Crystal record: CsRbSe3 (Cmc21)

This crystal was derived from Rb2Se3 (Cmc21) by replacing 50% of the Rb by Cs in an ordered pattern.

How was it computed?
VASP relaxed the cell in PBEsol, with PBE PAW potentials (Se, Rb_sv, Cs_sv), a 450 eV cutoff, Gaussian smearing of 0.02 eV. That geometry also served for the hybrid HSE06@PBE (GPAW). A copy was also relaxed with the machine-learned potential MACE-MPA-0.

Computing times, on virtual CPUs of a shared server
Method | k-points | One run
PBEsol (VASP) | 4×4×3 | not given
rSCAN (GPAW) | 4×4×3 | 5.1 min on 8 CPUs
HSE06@PBE (GPAW) | 2×2×2 | 86 s on 2 CPUs
MACE-MPA-0 | n/a | under 1 s on 1 CPU
One run is the wall time to compute the 10-atom cell from scratch, at fixed geometry with those k-points, plus any analysis of its bands, orbitals and charges, which differs between methods.

Where are the atoms?
The crystal is orthorhombic (Cmc21). Its primitive cell in fractional coordinates:
a, b, c = 6.896, 6.896, 7.868 Å; α, β, γ = 90°, 90°, 113.52°
Se 0.0883 0.4187 0.8246
Se 0.9117 0.5813 0.3246
Se 0.5813 0.9117 0.8246
Se 0.4187 0.0883 0.3246
Se 0.2115 0.7885 0.4972
Se 0.7885 0.2115 0.9972
Rb 0.5906 0.4094 0.6768
Rb 0.4094 0.5906 0.1768
Cs 0.0911 0.9089 0.9538
Cs 0.9089 0.0911 0.4538

What is known of its stability?
At 0 K, MACE-MPA-0 finds no imaginary vibration in a supercell of 80 atoms. Its PBEsol energy of mixing from Rb2Se3 and Cs2Se3 in the Cmc21 structure is +10 meV/atom.

What does the calculation predict?
Property | Method and value
Band gap (eV) | PBEsol gives 0.58, HSE06@PBE gives 1.32
Formation energy (eV/atom) | PBEsol gives −0.808, MACE-MPA-0 gives −0.829
Volume per atom (Å³) | PBEsol gives 34.31, MACE-MPA-0 gives 39.03
Bulk modulus (GPa) | MACE-MPA-0 gives 11
Harmonic-mean electron mass (m_e) | PBEsol gives 0.451

In PBEsol the gap is indirect; the valence edge is mainly Se p; the conduction edge is mainly Se p.